Monoclinic Pb7Ge5O16 from first principles

This crystal was modelled from Pb3O4 (Pbam) by replacing 41.7% of the Pb by Ge in an ordered pattern.

VASP relaxed the cell in r2SCAN, with PBE PAW potentials (O, Ge_d, Pb_d), a 520 eV cutoff, Gaussian smearing of 0.02 eV. That geometry also served for the hybrid HSE06 (VASP).

Computing times, on virtual CPUs of a shared Intel Xeon server
Method | k-points | One run
r2SCAN (VASP) | 3×3×3 | 4.7 min on 8 CPUs
mBEEF (VASP) | 3×3×3 | 6.4 min on 6 CPUs
HSE06 (VASP) | 2×2×2 | 16 min on 16 CPUs
One run is the wall time to compute the 28-atom cell from scratch, at fixed geometry with those k-points, plus any analysis of its bands, orbitals and charges, which differs between methods.

Spin-orbit coupling is left out of the properties listed below, though the crystal holds Pb.

Property | r2SCAN | HSE06
Band gap (eV) | 0.51 | 1.05
Formation energy (eV/atom) | −1.157 | n/a
Volume per atom (Å³) | 17.04 | n/a
Harmonic-mean electron mass (m_e) | 0.395 | n/a

In r2SCAN the gap is direct; the valence edge is mainly O p and Ge s; the conduction edge is mainly O p and Pb s. In VASP, PBEsol gives a band gap of 0.32 eV (while in GPAW it gives 0.42 eV).

Its r2SCAN energy of mixing from Pb3O4 and Ge3O4 in the P42/mbc structure is +170 meV/atom.

The crystal is monoclinic, Pm (No. 6), with a = 8.505 Å, b = 6.453 Å, c = 8.692 Å, β = 90.1°. Its sites are O 1a (0.859, 0, 0.104), 1a (0.131, 0, 0.900), 1a (0.351, 0, 0.404), 1a (0.630, 0, 0.608), 1b (0.915, 1/2, 0.140), 1b (0.124, 1/2, 0.870), 1b (0.406, 1/2, 0.354), 1b (0.624, 1/2, 0.625), 2c (0.819, 0.276, 0.837), 2c (0.189, 0.247, 0.189), 2c (0.322, 0.274, 0.669), 2c (0.670, 0.222, 0.311); Pb 2c (0.010, 0.252, 0.005), 2c (0.507, 0.250, 0.500), 1a (0.143, 0, 0.625), 1a (0.646, 0, 0.874), 1b (0.634, 1/2, 0.143); Ge 1a (0.818, 0, 0.326), 1a (0.327, 0, 0.182), 1b (0.844, 1/2, 0.691), 1b (0.174, 1/2, 0.324), 1b (0.342, 1/2, 0.812).